Trigonal Ba5Co5O14 from first principles

The starting structure is Materials Project mp-22557. Under r2SCAN, the cell relaxed in another spin state than its last run found. The relaxed state has a net moment of 9.0 μB per cell, against 11.0, and lies 0.046 eV per cell higher. The last r2SCAN run on this cell left a force of 0.50 eV/Å and a stress of 1.5 GPa, so it isn't at rest in the electronic state that this run found. That state may be a false one, with values that are far off.

We optimised the atoms and lattice with plane-wave r2SCAN in our DFT code, keeping the symmetry. For comparison we relaxed it with PBEsol (our DFT code).

Computing times, on virtual CPUs of a shared AMD EPYC server
Method | k-points | One run
r2SCAN (our DFT code) | 4×4×2 | 1.7 min on 2 CPUs
r2SCAN (VASP) | 4×4×2 | not given
PBEsol (our DFT code) | 4×4×2 | 66 s on 1 CPU
mBEEF (VASP) | 4×4×2 | not given
r2SCAN+rVV10 (our DFT code) | 4×4×2 | 47 s on 2 CPUs
HSE06 (VASP) | 2×2×1 | not given
One run is the wall time to compute the 24-atom cell from scratch, at fixed geometry with those k-points, plus any analysis of its bands, orbitals and charges, which differs between methods. Semilocal runs correct the energies, forces and stresses of HSE06 (VASP) for a coarse k-mesh, and a single run's time leaves them out.

r2SCAN often misses the gap of magnetic compounds like this one. Bulk Ba5Co5O14 was computed with parallel spins. At its relaxed geometry under PBEsol, one antiparallel start ends within 15 meV per magnetic atom, so the true order is left open.

data_Ba5Co5O14
_symmetry_space_group_name_H-M 'P-3m1'
_symmetry_Int_Tables_number 164
_cell_length_a 5.645
_cell_length_b 5.645
_cell_length_c 11.86
_cell_angle_alpha 90
_cell_angle_beta 90
_cell_angle_gamma 120
loop_
_atom_site_label
_atom_site_fract_x
_atom_site_fract_y
_atom_site_fract_z
O1 0.3333 0.6667 0.0063
O2 0.1455 0.291 0.3974
O3 0.3229 0.1614 0.1977
Co1 0 0 0.5
Co2 0 0 0.2917
Co3 0.6667 0.3333 0.1399
Ba1 0 0 0
Ba2 0.3333 0.6667 0.2276
Ba3 0.6667 0.3333 0.4186

Formation energy (eV/atom): r2SCAN gives −2.072, PBEsol gives −1.887
Bulk modulus (GPa): PBEsol gives 116
Shear modulus (GPa): PBEsol gives 51

The hybrid HISS in our DFT code has no result, as its electronic state failed the program's own checks. The hybrid HSE06 in our DFT code has no result, as its electronic state failed the program's own checks.

The measured lattice constant a is 5.6453 Å (Boulahya et al., 2005), while r2SCAN gives 5.645 Å. The measured lattice constant c is 11.9223 Å (Boulahya et al., 2005), while r2SCAN gives 11.860 Å.

At 0 K, PBEsol finds it unstable, with imaginary vibration at the zone centre (down to 48i cm⁻¹).